Relaxed structures: Fe6Co

The outermost plane of Fe on both faces of a (11-20) film of Fe6Co was replaced by Al, Mn or Ru. The film has 14 atoms in its cell. They relaxed, at the in-plane lattice that an earlier step gave it.

A (11-20) film of Fe6Co, about 10 Å thick ({321} on the underlying cubic axes), spin-polarized, relaxed in PBEsol:
14
Lattice="2.4218 0 0 -0.8073 6.0391 0 0 0 22.7097" pbc="T T F"
Fe 0.117 2.582 6.59
Fe 1.639 4.742 7.227
Fe 1.555 0.836 7.951
Co 0.827 3.018 8.744
Fe -0.009 5.175 9.467
Fe -0.006 1.298 10.228
Fe 1.623 3.456 10.993
Fe 0.799 5.603 11.717
Fe 0.813 1.722 12.482
Fe 0.009 3.883 13.243
Co 2.402 0.002 13.966
Fe 1.674 2.183 14.759
Fe 0.783 4.317 15.482
Fe 0.691 0.438 16.119

A (11-20) film of Fe6Co, about 10 Å thick ({321} on the underlying cubic axes), spin-polarized, relaxed in r2SCAN:
14
Lattice="2.4218 0 0 -0.8073 6.0391 0 0 0 22.7097" pbc="T T F"
Fe 0.169 2.53 6.426
Fe 1.662 4.72 7.071
Fe 1.596 0.834 7.869
Co 0.842 3.003 8.659
Fe 0.024 5.156 9.404
Fe 0.032 1.295 10.195
Fe 1.615 3.452 10.973
Fe 0.807 5.606 11.737
Fe 0.775 1.725 12.515
Fe -0.024 3.903 13.306
Co 2.387 0.016 14.05
Fe 1.633 2.185 14.841
Fe 0.76 4.339 15.639
Fe 0.638 0.49 16.283

A (11-20) film of Fe6Co, about 10 Å thick ({321} on the underlying cubic axes), with Al for the outermost Fe, spin-polarized, relaxed in PBEsol:
14
Lattice="2.4218 0 0 -0.8073 6.0391 0 0 0 22.5296" pbc="T T F"
Al 0.291 2.546 6.37
Fe 1.619 4.715 7.177
Fe 1.575 0.838 7.848
Co 0.845 3.022 8.697
Fe -0.014 5.184 9.372
Fe -0.009 1.288 10.134
Fe 1.624 3.453 10.906
Fe 0.798 5.606 11.624
Fe 0.816 1.731 12.396
Fe 0.014 3.875 13.158
Co 1.577 6.036 13.832
Fe 1.654 2.181 14.682
Fe 0.803 4.343 15.353
Al 0.516 0.474 16.159

A (11-20) film of Fe6Co, about 10 Å thick ({321} on the underlying cubic axes), with Al for the outermost Fe, spin-polarized, relaxed in r2SCAN:
14
Lattice="2.4218 0 0 -0.8073 6.0391 0 0 0 22.5296" pbc="T T F"
Al 0.263 2.54 6.195
Fe 1.596 4.715 7.035
Fe 1.55 0.837 7.724
Co 0.827 3.008 8.594
Fe 0.015 5.171 9.31
Fe 0.01 1.287 10.094
Fe 1.61 3.446 10.881
Fe 0.812 5.613 11.649
Fe 0.798 1.732 12.436
Fe -0.015 3.887 13.22
Co 2.402 0.012 13.936
Fe 1.679 2.183 14.806
Fe 0.825 4.343 15.495
Al 0.545 0.479 16.335

A (11-20) film of Fe6Co, about 10 Å thick ({321} on the underlying cubic axes), with Mn for the outermost Fe, spin-polarized, relaxed in PBEsol:
14
Lattice="2.4218 0 0 -0.8073 6.0391 0 0 0 22.5296" pbc="T T F"
Mn 0.131 2.55 6.451
Fe 1.612 4.749 7.145
Fe 1.561 0.832 7.895
Co 0.844 3.018 8.665
Fe -0.01 5.175 9.383
Fe -0.001 1.294 10.148
Fe 1.62 3.458 10.901
Fe 0.801 5.601 11.629
Fe 0.809 1.726 12.381
Fe 0.01 3.883 13.146
Co 2.385 0.002 13.865
Fe 1.668 2.188 14.634
Fe 0.809 4.31 15.385
Mn 0.676 0.47 16.079

A (11-20) film of Fe6Co, about 10 Å thick ({321} on the underlying cubic axes), with Mn for the outermost Fe, spin-polarized, relaxed in r2SCAN:
14
Lattice="2.4218 0 0 -0.8073 6.0391 0 0 0 22.5296" pbc="T T F"
Mn 0.158 2.504 6.198
Fe 1.587 4.736 6.989
Fe 1.534 0.831 7.797
Co 0.834 3.01 8.551
Fe 0.008 5.158 9.323
Fe 0.017 1.293 10.104
Fe 1.602 3.447 10.869
Fe 0.819 5.612 11.661
Fe 0.791 1.727 12.426
Fe -0.008 3.901 13.206
Co 2.396 0.01 13.978
Fe 1.695 2.189 14.733
Fe 0.835 4.322 15.54
Mn 0.65 0.515 16.331

A (11-20) film of Fe6Co, about 10 Å thick ({321} on the underlying cubic axes), with Ru for the outermost Fe, spin-polarized, relaxed in PBEsol:
14
Lattice="2.4218 0 0 -0.8073 6.0391 0 0 0 22.5296" pbc="T T F"
Ru 0.399 2.555 6.331
Fe 1.69 4.702 7.161
Fe 1.618 0.842 7.829
Co 0.766 3.02 8.694
Fe 0.002 5.185 9.382
Fe -0.012 1.297 10.132
Fe 1.615 3.454 10.9
Fe 0.807 5.604 11.63
Fe 0.819 1.723 12.397
Fe -0.002 3.873 13.148
Co -0.766 6.038 13.835
Fe 1.611 2.177 14.701
Fe 0.732 4.357 15.369
Ru 0.408 0.464 16.199

A (11-20) film of Fe6Co, about 10 Å thick ({321} on the underlying cubic axes), with Ru for the outermost Fe, spin-polarized, relaxed in r2SCAN:
14
Lattice="2.4218 0 0 -0.8073 6.0391 0 0 0 22.5296" pbc="T T F"
Ru 0.185 2.539 6.177
Fe 1.671 4.721 6.988
Fe 1.57 0.831 7.731
Co 0.836 3.005 8.569
Fe 0.031 5.16 9.316
Fe 0.026 1.293 10.092
Fe 1.61 3.449 10.884
Fe 0.812 5.61 11.645
Fe 0.781 1.726 12.438
Fe -0.031 3.899 13.214
Co 2.393 0.014 13.96
Fe 1.659 2.189 14.798
Fe 0.75 4.338 15.541
Ru 0.622 0.481 16.352
